Monoclinic Ti2W2CoPt3Si8 from first principles

Ti2W2CoPt3Si8 was derived from TiWNi2Si4 (Pm; itself made from TiSi by substitution) by replacing Ni by Pt, then replacing 25% of the Pt by Co in an ordered pattern.

How was it computed?
We optimised the atoms and lattice with plane-wave r2SCAN in VASP, keeping the symmetry. We then ran EV93 (VASP) on the result. For comparison we relaxed it with PBEsol (VASP) and the machine-learned potential PET-OMat-S.

Computing times, on virtual CPUs of a shared Intel Xeon server
Method | k-points | One run
r2SCAN (VASP) | 6×6×6 | not given
r2SCAN (GPAW) | 6×6×6 | 20 min on 8 CPUs
PBEsol (VASP) | 6×6×6 | not given
EV93 (VASP) | 6×6×6 | not given
PET-OMat-S | n/a | under 1 s on 1 CPU
One run is the wall time to compute the 16-atom cell from scratch, at fixed geometry with those k-points, plus any analysis of its bands, orbitals and charges, which differs between methods.

The properties listed below are for a state with no moment on Co. EV93 is Engel and Vosko's GGA, whose exchange was fitted to atoms' potentials and not to energies. The density of states is a broadened average over interpolated bands, and can be 20% or more from the value at the Fermi level itself.

What does the calculation predict?
Method | Formation energy (eV/atom) | Volume per atom (Å³) | Bulk modulus (GPa) | Density of states within 0.4 eV of E_F (states/eV per atom)
r2SCAN | −0.374 | 14.34 | n/a | 0.42
PBEsol | −0.481 | 14.12 | n/a | 0.46
PET-OMat-S | −0.391 | 14.55 | 166 | n/a
EV93 | n/a | n/a | n/a | 0.46

It has no band gap in r2SCAN.

What is known of its stability?
At 0 K, PET-OMat-S finds it unstable, with imaginary vibration at the zone centre (down to 34i cm⁻¹).

Where are the atoms?
The crystal is monoclinic, C2/m (No. 12), with a = 9.696 Å, b = 6.746 Å, c = 8.501 Å, β = 124.4°. Its sites are Si 4i (0.561, 0, 0.253), 4i (0.043, 0, 0.260), 8j (0.324, 0.265, 0.259); Ti 4g (0, 0.244, 0); Co 2c (0, 0, 1/2); Pt 2d (0, 1/2, 1/2), 4i (0.259, 0, 0.016); W 4f (1/4, 1/4, 1/2).